Relaxed structures: CoPdGeSi

Films of CoPdGeSi with (001) faces were cut to different thicknesses. Each has the bulk's composition, and bare surfaces. Indices refer to the conventional cell of the ordered crystal (P21). The in-plane lattice was held at the bulk's, and all atoms relaxed.

CoPdGeSi (P21), relaxed in PBEsol (GPAW):
{"group": "P2_1", "cell": {"a": 4.694, "b": 4.691, "c": 4.72, "beta": 90.56}, "sites": [["Co", "2a", 0.3507, 0.6472, 0.6025], ["Ge", "2a", 0.3603, 0.8403, 0.1099], ["Pd", "2a", 0.1333, 0.359, 0.1119], ["Si", "2a", 0.1715, 0.1535, 0.5794]]}

The (001) surface of CoPdGeSi (P21), 4.7 Å film, relaxed in PBEsol (GPAW):
8
Lattice="4.6913 0 0 0 4.6945 0 0 0 16.6658" pbc="T T F"
Ge 0.622 1.205 6.564
Pd 2.994 0.576 6.933
Si 1.672 3.464 7.521
Co 4.094 2.901 7.709
Co 1.748 1.75 8.957
Si 4.018 1.187 9.145
Pd 0.648 4.075 9.733
Ge 2.968 3.446 10.101

The (001) surface of CoPdGeSi (P21), 9.4 Å film, relaxed in PBEsol (GPAW):
16
Lattice="4.6913 0 0 0 4.6945 0 0 0 21.3717" pbc="T T F"
Ge 0.543 1.527 6.393
Pd 2.839 0.664 6.728
Si 1.603 3.646 7.736
Co 4.05 2.995 7.935
Si 4.058 0.752 8.697
Co 1.707 1.696 8.943
Pd 0.774 4.038 10.118
Ge 3.19 2.997 10.178
Ge 0.844 1.611 11.194
Pd 3.119 0.57 11.254
Co 4.053 2.911 12.428
Si 1.713 3.856 12.674
Co 1.704 1.612 13.437
Si 3.949 0.961 13.636
Pd 0.494 3.944 14.643
Ge 2.889 3.08 14.978

The (001) surface of CoPdGeSi (P21), 14.1 Å film, relaxed in PBEsol (GPAW):
24
Lattice="4.6913 0 0 0 4.6945 0 0 0 26.0776" pbc="T T F"
Ge 0.497 1.462 6.353
Pd 2.794 0.65 6.745
Si 1.598 3.567 7.668
Co 4.048 2.976 7.934
Si 4.058 0.734 8.673
Co 1.68 1.69 8.969
Pd 0.743 4.029 10.131
Ge 3.174 2.987 10.159
Pd 3.064 0.557 11.242
Ge 0.796 1.623 11.192
Co 4.044 2.948 12.546
Si 1.653 3.818 12.638
Si 3.999 0.746 13.439
Co 1.698 1.616 13.531
Pd 0.719 4.007 14.835
Ge 3.141 2.941 14.886
Pd 3.088 0.535 15.946
Ge 0.828 1.576 15.918
Co 4.026 2.874 17.108
Si 1.712 3.83 17.405
Co 1.702 1.588 18.144
Si 3.944 0.996 18.41
Pd 0.448 3.913 19.333
Ge 2.843 3.102 19.725
